Relaxed structures: HfWO5

Biaxial strain was applied to HfWO5 in the (010) plane. Positive strain is tensile. Indices refer to the conventional cell of the ordered crystal (Pmn21). The atoms and the rest of the lattice relaxed, so that the only stress is the imposed one.

HfWO5 (Pmn21), -1% biaxial strain in the (010) plane, relaxed in PBEsol (VASP):
{"group": "Pmn2_1", "cell": {"a": 3.796, "b": 3.923, "c": 13.078}, "sites": [["Hf", "2a", 0, 0.9932, 0.1466], ["O", "2a", 0, 0.0235, 0.329], ["O", "2a", 0, 0.4701, 0.8498], ["O", "2a", 0, 0.4938, 0.1308], ["O", "2a", 0, 0.9825, 0.9884], ["O", "2a", 0, 0.9964, 0.7022], ["W", "2a", 0, 0.9219, 0.8533]]}

HfWO5 (Pmn21), -0.5% biaxial strain in the (010) plane, relaxed in PBEsol (VASP):
{"group": "Pmn2_1", "cell": {"a": 3.815, "b": 3.913, "c": 13.144}, "sites": [["Hf", "2a", 0, 0.9943, 0.1471], ["O", "2a", 0, 0.0217, 0.329], ["O", "2a", 0, 0.4731, 0.8497], ["O", "2a", 0, 0.4947, 0.1299], ["O", "2a", 0, 0.984, 0.9882], ["O", "2a", 0, 0.9968, 0.7025], ["W", "2a", 0, 0.9273, 0.8535]]}

HfWO5 (Pmn21), +0.5% biaxial strain in the (010) plane, relaxed in PBEsol (VASP):
{"group": "Pmn2_1", "cell": {"a": 3.854, "b": 3.893, "c": 13.277}, "sites": [["Hf", "2a", 0, 0.9958, 0.1484], ["O", "2a", 0, 0.0185, 0.3288], ["O", "2a", 0, 0.478, 0.8495], ["O", "2a", 0, 0.4959, 0.1284], ["O", "2a", 0, 0.9865, 0.9878], ["O", "2a", 0, 0.9974, 0.703], ["W", "2a", 0, 0.9367, 0.854]]}

HfWO5 (Pmn21), +1% biaxial strain in the (010) plane, relaxed in PBEsol (VASP):
{"group": "Pmn2_1", "cell": {"a": 3.873, "b": 3.883, "c": 13.343}, "sites": [["Hf", "2a", 0, 0.9964, 0.1492], ["O", "2a", 0, 0.017, 0.3287], ["O", "2a", 0, 0.4801, 0.8494], ["O", "2a", 0, 0.4964, 0.1278], ["O", "2a", 0, 0.9876, 0.9874], ["O", "2a", 0, 0.9977, 0.7032], ["W", "2a", 0, 0.941, 0.8542]]}

HfWO5 (Pmn21), +1% biaxial strain in the (010) plane, other dimensions held, relaxed in PBEsol (VASP):
{"group": "Pmn2_1", "cell": {"a": 3.873, "b": 3.903, "c": 13.343}, "sites": [["Hf", "2a", 0, 0.9961, 0.1487], ["O", "2a", 0, 0.0181, 0.3286], ["O", "2a", 0, 0.4802, 0.8495], ["O", "2a", 0, 0.4962, 0.129], ["O", "2a", 0, 0.9872, 0.9872], ["O", "2a", 0, 0.9978, 0.7032], ["W", "2a", 0, 0.9378, 0.8539]]}
